Trigonal Ti4IrNi3 from first principles

The starting structure is a calculated one from the Alexandria database (agm005916791).

How was it computed?
r2SCAN: meta-GGA DFT (our DFT code), gave the structure
HSE06: hybrid DFT (our DFT code), relaxed for itself
PBEsol: plane-wave DFT (our DFT code), relaxed for itself

Computing times, on virtual CPUs of a shared AMD EPYC server
Method | k-points | One run
r2SCAN (our DFT code) | 9×9×9 | 59 s on 1 CPU
r2SCAN (VASP) | 9×9×9 | not given
PBEsol (our DFT code) | 9×9×9 | 48 s on 1 CPU
r2SCAN+rVV10 (our DFT code) | 9×9×9 | 41 s on 1 CPU
HSE03 (our DFT code) | 7×7×7 | 52 s on 6 CPUs
HSE06 (our DFT code) | 7×7×7 | 48 s on 6 CPUs
One run is the wall time to compute the 8-atom cell from scratch, at fixed geometry with those k-points, plus any analysis of its bands, orbitals and charges, which differs between methods.

A machine-learned potential finds that this structure, once disturbed, distorts and gains at least 12 meV per atom. The properties listed below are for a state with no moment on Ni. HSE06 tends to make a metal's bands too wide and its moments too large, so a GGA is often nearer to measurement. The density of states is a broadened average over interpolated bands, and can be 20% or more from the value at the Fermi level itself.

Where are the atoms?
The crystal is trigonal (R-3m). Its primitive cell in POSCAR format:
Ti4IrNi3
1.0
2.1306 -3.6903 0
4.2611 0 0
-2.1306 1.2301 6.9905
Ti Ni Ir
4 3 1
Direct
0.1204 0.1204 0.3612
0.8796 0.8796 0.6388
0.3712 0.3712 0.1137
0.6288 0.6288 0.8863
0 0 0
0.2428 0.2428 0.7283
0.7572 0.7572 0.2717
0.5 0.5 0.5

What is known of its stability?
At 0 K, PBEsol finds it unstable, with imaginary vibration at the zone centre (down to 84i cm⁻¹).

What does the calculation predict?
Property | Method and value
Formation energy (eV/atom) | r2SCAN gives −0.519, HSE06 gives −0.503, PBEsol gives −0.515
Volume per atom (Å³) | r2SCAN gives 13.74, HSE06 gives 13.76, PBEsol gives 13.49
Bulk modulus (GPa) | PBEsol gives 190
Density of states at E_F (states/eV per atom) | r2SCAN gives 1.16, HSE06 gives 0.74, PBEsol gives 1.22
Shear modulus (GPa) | PBEsol gives 36
Debye temperature from elasticity (K) | PBEsol gives 291

It has no band gap in r2SCAN, and the states at the Fermi level are mainly Ti d and Ni d. It has none in HSE03 or HSE06 either.